Relaxed structures: AgCrSeTe

Biaxial strain was applied to AgCrSeTe in the (0001) plane. Positive strain is tensile. Indices refer to the conventional cell of the ordered crystal (R3m). The atoms and the rest of the lattice relaxed, so that the only stress is the imposed one.

AgCrSeTe (R3m), spin-polarized, relaxed in PBEsol (GPAW):
{"group": "R3m", "cell": {"a": 4.303, "c": 19.574}, "sites": [["Ag", "3a", 0, 0, 0.5123], ["Cr", "3a", 0, 0, 0.9927], ["Se", "3a", 0, 0, 0.8748], ["Te", "3a", 0, 0, 0.3702]]}

AgCrSeTe (R3m), -3% biaxial strain in the (0001) plane, spin-polarized, relaxed in PBEsol (GPAW):
{"group": "R3m", "cell": {"a": 4.174, "c": 20.568}, "sites": [["Ag", "3a", 0, 0, 0.493], ["Cr", "3a", 0, 0, 0.0092], ["Se", "3a", 0, 0, 0.1216], ["Te", "3a", 0, 0, 0.6262]]}

AgCrSeTe (R3m), -1.5% biaxial strain in the (0001) plane, spin-polarized, relaxed in PBEsol (GPAW):
{"group": "R3m", "cell": {"a": 4.239, "c": 20.04}, "sites": [["Ag", "3a", 0, 0, 0.5097], ["Cr", "3a", 0, 0, 0.9918], ["Se", "3a", 0, 0, 0.8766], ["Te", "3a", 0, 0, 0.372]]}

AgCrSeTe (R3m), +1.5% biaxial strain in the (0001) plane, spin-polarized, relaxed in PBEsol (GPAW):
{"group": "R3m", "cell": {"a": 4.368, "c": 19.138}, "sites": [["Ag", "3a", 0, 0, 0.4852], ["Cr", "3a", 0, 0, 0.0063], ["Se", "3a", 0, 0, 0.127], ["Te", "3a", 0, 0, 0.6314]]}

AgCrSeTe (R3m), +3% biaxial strain in the (0001) plane, spin-polarized, relaxed in PBEsol (GPAW):
{"group": "R3m", "cell": {"a": 4.432, "c": 18.718}, "sites": [["Ag", "3a", 0, 0, 0.4827], ["Cr", "3a", 0, 0, 0.0055], ["Se", "3a", 0, 0, 0.1289], ["Te", "3a", 0, 0, 0.6329]]}

AgCrSeTe (R3m), +3% biaxial strain in the (0001) plane, other dimensions held, spin-polarized, relaxed in PBEsol (GPAW):
{"group": "R3m", "cell": {"a": 4.432, "c": 19.57}, "sites": [["Ag", "3a", 0, 0, 0.487], ["Cr", "3a", 0, 0, 0.0062], ["Se", "3a", 0, 0, 0.1248], ["Te", "3a", 0, 0, 0.632]]}
